Relaxed structures: MnRu2Sb

In MnRu2Sb, one Mn atom in 8 was replaced by Fe or Co. All runs used one cell of 32 atoms, in which the atoms and the lattice relaxed.

MnRu2Sb (Fm-3m), spin-polarized, relaxed in r2SCAN (our DFT code):
{"group": "Fm-3m", "cell": {"a": 6.205}, "sites": [["Mn", "4a", 0, 0, 0], ["Ru", "8c", 0.25, 0.25, 0.25], ["Sb", "4b", 0, 0, 0.5]]}

MnRu2Sb (Fm-3m), spin-polarized, relaxed in LDA (VASP):
{"group": "Fm-3m", "cell": {"a": 6.123}, "sites": [["Mn", "4a", 0, 0, 0], ["Ru", "8c", 0.25, 0.25, 0.25], ["Sb", "4b", 0, 0, 0.5]]}

MnRu2Sb (Fm-3m), spin-polarized, relaxed in HSE12s (our DFT code):
{"group": "Fm-3m", "cell": {"a": 6.2}, "sites": [["Mn", "4a", 0, 0, 0], ["Ru", "8c", 0.25, 0.25, 0.25], ["Sb", "4b", 0, 0, 0.5]]}

Fe substituting for Mn in MnRu2Sb (Fm-3m), 1 in 8, spin-polarized, relaxed in r2SCAN (our DFT code):
{"group": "Fm-3m", "cell": {"a": 12.406}, "sites": [["Fe", "4a", 0, 0, 0], ["Mn", "4b", 0, 0, 0.5], ["Mn", "24d", 0, 0.25, 0.25], ["Ru", "32f", 0.1237, 0.1237, 0.1237], ["Ru", "32f", 0.1254, 0.1254, 0.3746], ["Sb", "8c", 0.25, 0.25, 0.25], ["Sb", "24e", 0, 0, 0.2509]]}

Fe substituting for Mn in MnRu2Sb (Fm-3m), 1 in 8, spin-polarized, relaxed in PBEsol (our DFT code):
{"group": "Fm-3m", "cell": {"a": 12.323}, "sites": [["Fe", "4a", 0, 0, 0], ["Mn", "4b", 0, 0, 0.5], ["Mn", "24d", 0, 0.25, 0.25], ["Ru", "32f", 0.124, 0.124, 0.124], ["Ru", "32f", 0.1254, 0.1254, 0.3746], ["Sb", "8c", 0.25, 0.25, 0.25], ["Sb", "24e", 0, 0, 0.251]]}

Fe substituting for Mn in MnRu2Sb (Fm-3m), 1 in 8, spin-polarized, relaxed in LDA (VASP):
{"group": "Fm-3m", "cell": {"a": 12.242}, "sites": [["Fe", "4a", 0, 0, 0], ["Mn", "4b", 0, 0, 0.5], ["Mn", "24d", 0, 0.25, 0.25], ["Ru", "32f", 0.1244, 0.1244, 0.1244], ["Ru", "32f", 0.1252, 0.1252, 0.3748], ["Sb", "8c", 0.25, 0.25, 0.25], ["Sb", "24e", 0, 0, 0.2504]]}

Fe substituting for Mn in MnRu2Sb (Fm-3m), 1 in 8, spin-polarized, relaxed in HSE12s (our DFT code):
{"group": "Fm-3m", "cell": {"a": 12.382}, "sites": [["Fe", "4a", 0, 0, 0], ["Mn", "4b", 0, 0, 0.5], ["Mn", "24d", 0, 0.25, 0.25], ["Ru", "32f", 0.1232, 0.1232, 0.1232], ["Ru", "32f", 0.1253, 0.1253, 0.3747], ["Sb", "8c", 0.25, 0.25, 0.25], ["Sb", "24e", 0, 0, 0.2506]]}

Fe substituting for Mn in MnRu2Sb (Fm-3m), 1 in 8, spin-polarized, relaxed in HSE06 (our DFT code):
{"group": "Fm-3m", "cell": {"a": 12.387}, "sites": [["Fe", "4a", 0, 0, 0], ["Mn", "4b", 0, 0, 0.5], ["Mn", "24d", 0, 0.25, 0.25], ["Ru", "32f", 0.1234, 0.1234, 0.1234], ["Ru", "32f", 0.1253, 0.1253, 0.3747], ["Sb", "8c", 0.25, 0.25, 0.25], ["Sb", "24e", 0, 0, 0.2507]]}

Co substituting for Mn in MnRu2Sb (Fm-3m), 1 in 8, spin-polarized, relaxed in r2SCAN (our DFT code):
{"group": "Fm-3m", "cell": {"a": 12.391}, "sites": [["Co", "4a", 0, 0, 0], ["Mn", "4b", 0, 0, 0.5], ["Mn", "24d", 0, 0.25, 0.25], ["Ru", "32f", 0.1245, 0.1245, 0.1245], ["Ru", "32f", 0.125, 0.125, 0.375], ["Sb", "8c", 0.25, 0.25, 0.25], ["Sb", "24e", 0, 0, 0.2493]]}

Co substituting for Mn in MnRu2Sb (Fm-3m), 1 in 8, spin-polarized, relaxed in PBEsol (our DFT code):
{"group": "Fm-3m", "cell": {"a": 12.304}, "sites": [["Co", "4a", 0, 0, 0], ["Mn", "4b", 0, 0, 0.5], ["Mn", "24d", 0, 0.25, 0.25], ["Ru", "32f", 0.1244, 0.1244, 0.1244], ["Ru", "32f", 0.125, 0.125, 0.375], ["Sb", "8c", 0.25, 0.25, 0.25], ["Sb", "24e", 0, 0, 0.2494]]}

Co substituting for Mn in MnRu2Sb (Fm-3m), 1 in 8, spin-polarized, relaxed in LDA (VASP):
{"group": "Fm-3m", "cell": {"a": 12.228}, "sites": [["Co", "4a", 0, 0, 0], ["Mn", "4b", 0, 0, 0.5], ["Mn", "24d", 0, 0.25, 0.25], ["Ru", "32f", 0.1243, 0.1243, 0.1243], ["Ru", "32f", 0.125, 0.125, 0.375], ["Sb", "8c", 0.25, 0.25, 0.25], ["Sb", "24e", 0, 0, 0.2494]]}

Co substituting for Mn in MnRu2Sb (Fm-3m), 1 in 8, spin-polarized, relaxed in HSE12s (our DFT code):
{"group": "Fm-3m", "cell": {"a": 12.384}, "sites": [["Co", "4a", 0, 0, 0], ["Mn", "4b", 0, 0, 0.5], ["Mn", "24d", 0, 0.25, 0.25], ["Ru", "32f", 0.1243, 0.1243, 0.1243], ["Ru", "32f", 0.125, 0.125, 0.375], ["Sb", "8c", 0.25, 0.25, 0.25], ["Sb", "24e", 0, 0, 0.2494]]}

Co substituting for Mn in MnRu2Sb (Fm-3m), 1 in 8, spin-polarized, relaxed in HSE06 (our DFT code):
{"group": "Fm-3m", "cell": {"a": 12.382}, "sites": [["Co", "4a", 0, 0, 0], ["Mn", "4b", 0, 0, 0.5], ["Mn", "24d", 0, 0.25, 0.25], ["Ru", "32f", 0.1244, 0.1244, 0.1244], ["Ru", "32f", 0.125, 0.125, 0.375], ["Sb", "8c", 0.25, 0.25, 0.25], ["Sb", "24e", 0, 0, 0.2493]]}
